Relaxed structures: CaAl2

In CaAl2, a fraction x of the Al atoms was replaced by Li. Every composition used one cell of 12 atoms with 8 of these sites, and the atoms and the lattice relaxed.

CaAl2 (I41/amd), relaxed in PBEsol (VASP):
{"group": "I4_1/amd", "origin": 2, "cell": {"a": 5.621, "c": 7.935}, "sites": [["Al", "8d", 0, 0, 0.5], ["Ca", "4a", 0, 0.25, 0.875]]}

CaAl2 (started in I41/amd), relaxed in r2SCAN+D3(BJ) (GPAW):
{"group": "Fd-3m", "origin": 2, "cell": {"a": 7.938}, "sites": [["Al", "16c", 0, 0, 0], ["Ca", "8b", 0.125, 0.125, 0.625]]}

Ca2LiAl3 (C2/m), relaxed in PBEsol (VASP):
{"group": "C2/m", "cell": {"a": 9.834, "b": 5.64, "c": 5.672, "beta": 125.22}, "sites": [["Al", "2c", 0, 0, 0.5], ["Al", "4f", 0.25, 0.25, 0.5], ["Ca", "4i", 0.1223, 0.5, 0.8662], ["Li", "2a", 0, 0, 0]]}

Ca4Li5Al3 (P2/m), relaxed in r2SCAN+D3(BJ) (GPAW):
{"group": "P2/m", "cell": {"a": 5.889, "b": 5.723, "c": 8.338, "beta": 90.8}, "sites": [["Al", "1a", 0, 0, 0], ["Al", "1d", 0.5, 0, 0], ["Al", "1f", 0, 0.5, 0.5], ["Ca", "2m", 0.2387, 0, 0.6373], ["Ca", "2n", 0.244, 0.5, 0.8781], ["Li", "1h", 0.5, 0.5, 0.5], ["Li", "4o", 0.2429, 0.245, 0.2463]]}

CaLi2 (I41/amd), relaxed in PBEsol (VASP):
{"group": "I4_1/amd", "origin": 2, "cell": {"a": 6.142, "c": 8.635}, "sites": [["Ca", "4a", 0, 0.25, 0.875], ["Li", "8d", 0, 0, 0.5]]}

CaLi2 (I41/amd), relaxed in r2SCAN+D3(BJ) (GPAW):
{"group": "I4_1/amd", "origin": 2, "cell": {"a": 6.18, "c": 8.695}, "sites": [["Ca", "4a", 0, 0.25, 0.875], ["Li", "8d", 0, 0, 0.5]]}
